Relaxed structures: Mg5Pt6Al

One point defect at a time was put into Mg5Pt6Al: Mg vacancy (site 1 of 3); Pt-on-Mg antisite (site 2 of 3). The perfect cell has 24 atoms. Its lattice was held, and the atoms relaxed.

A neutral Mg vacancy (site 1 of 3) in Mg5Pt6Al (Immm), 24-atom cell, relaxed in r2SCAN:
{"group": "C2/m", "cell": {"a": 8.134, "b": 12.52, "c": 8.134, "beta": 118.22}, "sites": [["Al", "4i", 0.2477, 0.5, 0.2526], ["Mg", "2d", 0, 0.5, 0.5], ["Mg", "4g", 0, 0.3256, 0], ["Mg", "4h", 0, 0.1752, 0.5], ["Mg", "8j", 0.2368, 0.1544, 0.2359], ["Pt", "4i", 0.1123, 0, 0.3858], ["Pt", "4i", 0.1142, 0.5, 0.8876], ["Pt", "8j", 0.1282, 0.335, 0.3722], ["Pt", "8j", 0.1332, 0.1634, 0.8665]]}

A neutral Mg vacancy (site 1 of 3) in Mg5Pt6Al (Immm), 24-atom cell, relaxed in PBEsol:
{"group": "C2/m", "cell": {"a": 8.144, "b": 12.448, "c": 8.144, "beta": 118.65}, "sites": [["Al", "4i", 0.2478, 0.5, 0.2525], ["Mg", "2d", 0, 0.5, 0.5], ["Mg", "4g", 0, 0.3251, 0], ["Mg", "4h", 0, 0.1759, 0.5], ["Mg", "8j", 0.2362, 0.1538, 0.2355], ["Pt", "4i", 0.1118, 0, 0.386], ["Pt", "4i", 0.1141, 0.5, 0.8882], ["Pt", "8j", 0.1284, 0.3351, 0.3719], ["Pt", "8j", 0.1333, 0.1634, 0.8664]]}

A neutral Pt-on-Mg antisite (site 2 of 3) in Mg5Pt6Al (Immm), 24-atom cell, relaxed in r2SCAN:
24
Lattice="-2.0881 -3.4902 6.2602 2.0881 3.4902 6.2602 -4.1761 6.9804 0" pbc="T T T"
Mg 0 0 0.045
Pt 0.002 1.8 2.058
Mg -2.088 3.49 2.132
Pt -4.178 5.18 2.058
Mg 0 0 4.108
Pt -2.087 1.749 4.221
Mg -4.183 3.505 4.229
Mg 0.006 3.476 4.229
Pt -2.089 5.232 4.221
Al -2.128 -0.004 6.203
Al -2.049 6.984 6.203
Pt 0.004 1.626 6.263
Pt -4.185 1.654 6.258
Mg -2.088 3.49 6.28
Pt 0.009 5.326 6.258
Pt -4.18 5.354 6.263
Pt -2.086 1.617 8.289
Pt -2.09 5.363 8.289
Mg 0 0 8.391
Mg -4.114 3.487 8.368
Mg -0.062 3.494 8.368
Pt -2.088 3.49 10.289
Pt 0.006 1.749 10.481
Pt -4.182 5.231 10.481

A neutral Pt-on-Mg antisite (site 2 of 3) in Mg5Pt6Al (Immm), 24-atom cell, relaxed in PBEsol:
24
Lattice="-2.0775 -3.5023 6.2242 2.0775 3.5023 6.2242 -4.155 7.0046 0" pbc="T T T"
Mg 0 0 0.042
Pt 0.001 1.812 2.044
Pt -4.156 5.193 2.044
Mg -2.077 3.502 2.126
Mg 0 0 4.076
Pt -2.081 1.749 4.193
Mg -4.161 3.519 4.207
Mg 0.006 3.486 4.207
Pt -2.074 5.256 4.193
Al -2.117 -0.001 6.168
Pt 0.003 1.627 6.225
Pt -4.162 1.656 6.22
Mg -2.077 3.502 6.244
Pt 0.007 5.349 6.22
Pt -4.158 5.378 6.225
Al -2.038 7.006 6.168
Pt -2.077 1.631 8.25
Pt -2.078 5.374 8.25
Mg 0 0 8.348
Mg -4.096 3.501 8.314
Mg -0.059 3.504 8.314
Pt -2.077 3.502 10.239
Pt 0.001 1.76 10.418
Pt -4.156 5.244 10.418
